Relaxed structures: LaTl3

In LaTl3, every La atom was replaced by Y or Lu. Each began in the structure of LaTl3, and the atoms and the lattice relaxed within its symmetry.

LaTl3 (Pm-3m), relaxed in WC (GPAW):
{"group": "Pm-3m", "cell": {"a": 4.792}, "sites": [["La", "1a", 0, 0, 0], ["Tl", "3c", 0, 0.5, 0.5]]}

YTl3 (Pm-3m), relaxed in PBE (VASP):
{"group": "Pm-3m", "cell": {"a": 4.779}, "sites": [["Tl", "3c", 0, 0.5, 0.5], ["Y", "1a", 0, 0, 0]]}

YTl3 (Pm-3m), relaxed in WC (GPAW):
{"group": "Pm-3m", "cell": {"a": 4.67}, "sites": [["Tl", "3c", 0, 0.5, 0.5], ["Y", "1a", 0, 0, 0]]}

LuTl3 (Pm-3m), relaxed in PBE (VASP):
{"group": "Pm-3m", "cell": {"a": 4.756}, "sites": [["Lu", "1a", 0, 0, 0], ["Tl", "3c", 0, 0.5, 0.5]]}

LuTl3 (Pm-3m), relaxed in WC (GPAW):
{"group": "Pm-3m", "cell": {"a": 4.64}, "sites": [["Lu", "1a", 0, 0, 0], ["Tl", "3c", 0, 0.5, 0.5]]}

LuTl3 (Pm-3m), held on the lattice of LaTl3, relaxed in PBE (VASP):
{"group": "Pm-3m", "cell": {"a": 4.9}, "sites": [["Lu", "1a", 0, 0, 0], ["Tl", "3c", 0, 0.5, 0.5]]}

LuTl3 (Pm-3m), held on the lattice of LaTl3, relaxed in WC (GPAW):
{"group": "Pm-3m", "cell": {"a": 4.792}, "sites": [["Lu", "1a", 0, 0, 0], ["Tl", "3c", 0, 0.5, 0.5]]}
